Relaxed structures: W

In pure W, one W atom in 32 was replaced by Ti, Nb or Mo. All runs used one cell of 32 atoms, in which the atoms and the lattice relaxed.

Ti substituting for W in W (Im-3m), 1 in 32, relaxed in PBE:
{"group": "Fm-3m", "cell": {"a": 12.729}, "sites": [["Ti", "4a", 0, 0, 0], ["W", "4b", 0, 0, 0.5], ["W", "8c", 0.25, 0.25, 0.25], ["W", "24d", 0, 0.25, 0.25], ["W", "24e", 0, 0, 0.2494], ["W", "32f", 0.1248, 0.1248, 0.3752], ["W", "32f", 0.1254, 0.1254, 0.1254]]}

Nb substituting for W in W (Im-3m), 1 in 32, relaxed in PBE:
{"group": "Fm-3m", "cell": {"a": 12.747}, "sites": [["Nb", "4a", 0, 0, 0], ["W", "4b", 0, 0, 0.5], ["W", "8c", 0.25, 0.25, 0.25], ["W", "24d", 0, 0.25, 0.25], ["W", "24e", 0, 0, 0.2505], ["W", "32f", 0.1248, 0.1248, 0.3752], ["W", "32f", 0.1256, 0.1256, 0.1256]]}

Mo substituting for W in W (Im-3m), 1 in 32, relaxed in PBE:
{"group": "Fm-3m", "cell": {"a": 12.73}, "sites": [["Mo", "4a", 0, 0, 0], ["W", "4b", 0, 0, 0.5], ["W", "8c", 0.25, 0.25, 0.25], ["W", "24d", 0, 0.25, 0.25], ["W", "24e", 0, 0, 0.25], ["W", "32f", 0.1249, 0.1249, 0.1249], ["W", "32f", 0.125, 0.125, 0.375]]}
